Relaxed structures: PtCu2Al

In PtCu2Al, every Pt atom was replaced by Rh or Ag. Each began in the structure of PtCu2Al, and the atoms and the lattice relaxed within its symmetry.

PtCu2Al (P4/mmm), relaxed in BLYP (Quantum ESPRESSO):
{"group": "P4/mmm", "cell": {"a": 3.743, "c": 4.007}, "sites": [["Al", "1c", 0.5, 0.5, 0], ["Cu", "2e", 0, 0.5, 0.5], ["Pt", "1a", 0, 0, 0]]}

PtCu2Al (P4/mmm), relaxed in MS-B86bl (VASP):
{"group": "P4/mmm", "cell": {"a": 3.682, "c": 3.806}, "sites": [["Al", "1c", 0.5, 0.5, 0], ["Cu", "2e", 0, 0.5, 0.5], ["Pt", "1a", 0, 0, 0]]}

PtCu2Al (P4/mmm), relaxed in MS2 (GPAW):
{"group": "P4/mmm", "cell": {"a": 3.676, "c": 3.805}, "sites": [["Al", "1c", 0.5, 0.5, 0], ["Cu", "2e", 0, 0.5, 0.5], ["Pt", "1a", 0, 0, 0]]}

PtCu2Al (P4/mmm), relaxed in vdW-DF (SIESTA):
{"group": "P4/mmm", "cell": {"a": 3.751, "c": 4.011}, "sites": [["Al", "1c", 0.5, 0.5, 0], ["Cu", "2e", 0, 0.5, 0.5], ["Pt", "1a", 0, 0, 0]]}

RhCu2Al (P4/mmm), relaxed in r2SCAN (our DFT code):
{"group": "P4/mmm", "cell": {"a": 3.574, "c": 3.921}, "sites": [["Al", "1c", 0.5, 0.5, 0], ["Cu", "2e", 0, 0.5, 0.5], ["Rh", "1a", 0, 0, 0]]}

RhCu2Al (P4/mmm), relaxed in PBEsol (our DFT code):
{"group": "P4/mmm", "cell": {"a": 3.572, "c": 3.89}, "sites": [["Al", "1c", 0.5, 0.5, 0], ["Cu", "2e", 0, 0.5, 0.5], ["Rh", "1a", 0, 0, 0]]}

RhCu2Al (P4/mmm), relaxed in BLYP (Quantum ESPRESSO):
{"group": "P4/mmm", "cell": {"a": 3.656, "c": 4.044}, "sites": [["Al", "1c", 0.5, 0.5, 0], ["Cu", "2e", 0, 0.5, 0.5], ["Rh", "1a", 0, 0, 0]]}

RhCu2Al (P4/mmm), relaxed in MS-B86bl (VASP):
{"group": "P4/mmm", "cell": {"a": 3.585, "c": 3.908}, "sites": [["Al", "1c", 0.5, 0.5, 0], ["Cu", "2e", 0, 0.5, 0.5], ["Rh", "1a", 0, 0, 0]]}

RhCu2Al (P4/mmm), relaxed in MS2 (GPAW):
{"group": "P4/mmm", "cell": {"a": 3.586, "c": 3.888}, "sites": [["Al", "1c", 0.5, 0.5, 0], ["Cu", "2e", 0, 0.5, 0.5], ["Rh", "1a", 0, 0, 0]]}

RhCu2Al (P4/mmm), relaxed in vdW-DF (SIESTA):
{"group": "P4/mmm", "cell": {"a": 3.667, "c": 4.048}, "sites": [["Al", "1c", 0.5, 0.5, 0], ["Cu", "2e", 0, 0.5, 0.5], ["Rh", "1a", 0, 0, 0]]}

AgCu2Al (P4/mmm), relaxed in BLYP (Quantum ESPRESSO):
{"group": "P4/mmm", "cell": {"a": 3.995, "c": 3.736}, "sites": [["Ag", "1a", 0, 0, 0], ["Al", "1c", 0.5, 0.5, 0], ["Cu", "2e", 0, 0.5, 0.5]]}

AgCu2Al (P4/mmm), relaxed in MS-B86bl (VASP):
{"group": "P4/mmm", "cell": {"a": 3.917, "c": 3.554}, "sites": [["Ag", "1a", 0, 0, 0], ["Al", "1c", 0.5, 0.5, 0], ["Cu", "2e", 0, 0.5, 0.5]]}
